Relaxed structures: HfO2

The amount of N in strained HfO2 was varied, by putting it in place of one O atom in cells of 24, 12 and 6 atoms. In each cell the atoms and the lattice normal to the strained plane relaxed.

HfO2 (P42/nmc), under +1% of biaxial strain in the (001) plane, relaxed in PBE (VASP):
{"group": "P4_2/nmc", "origin": 2, "cell": {"a": 3.639, "c": 5.201}, "sites": [["Hf", "2b", 0.25, 0.75, 0.75], ["O", "4d", 0.25, 0.25, 0.4427]]}

N substituting for O in HfO2 (P42/nmc), under +1% of biaxial strain in the (001) plane, 6.25% N, spin-polarized, relaxed in PBE (VASP):
24
Lattice="0 -7.2773 0 7.2773 0 0 -3.6387 -3.6387 5.1809" pbc="T T T"
Hf 0 -7.27 0.026
Hf 0 -3.646 0.026
O 3.639 -5.458 0.858
O 0 -5.458 1.045
O 0 -1.819 1.023
O 3.639 -1.819 1.032
O 1.837 -7.274 1.59
O 5.44 -7.274 1.59
O 1.837 -3.642 1.59
O 5.44 -3.642 1.59
Hf 1.861 -9.097 2.6
Hf 5.416 -9.097 2.6
Hf -1.808 -5.458 2.597
Hf 1.808 -5.458 2.597
O 3.639 -5.458 3.526
N 0 -9.097 3.551
O 0 -5.458 3.621
O 3.639 -9.097 3.663
O -1.847 -7.216 4.189
O 1.847 -7.216 4.189
O -1.847 -3.7 4.189
O 1.847 -3.7 4.189
Hf 0 -7.238 5.144
Hf 0 -3.678 5.144

N substituting for O in HfO2 (P42/nmc), under +1% of biaxial strain in the (001) plane, 12.5% N, spin-polarized, relaxed in PBE (VASP):
12
Lattice="3.6387 -3.6387 -0.1457 3.6387 3.6387 0.1457 -3.6387 0.2062 5.3733" pbc="T T T"
Hf -0.014 0.002 0.253
O 3.624 -1.735 0.9
O 3.624 1.701 1.096
O 1.667 -0.034 1.73
O 5.582 -0.034 1.73
Hf 1.798 -1.912 2.59
Hf 1.812 1.727 2.735
N -0.014 -1.314 3.564
O -0.014 1.865 3.694
O -1.988 0.408 4.454
O 1.959 0.408 4.454
Hf -0.014 0.226 5.195

N substituting for O in HfO2 (P42/nmc), under +1% of biaxial strain in the (001) plane, 25% N, spin-polarized, relaxed in PBE (VASP):
6
Lattice="-3.6387 0 0 0 -3.6387 0.0602 0 -0.0851 5.2686" pbc="T T T"
Hf -3.625 -3.512 0.07
O -3.625 -1.718 1.006
O -1.805 -3.509 1.661
Hf -1.805 -1.648 2.6
N -3.625 -2.219 3.592
O -1.805 -0.468 4.361
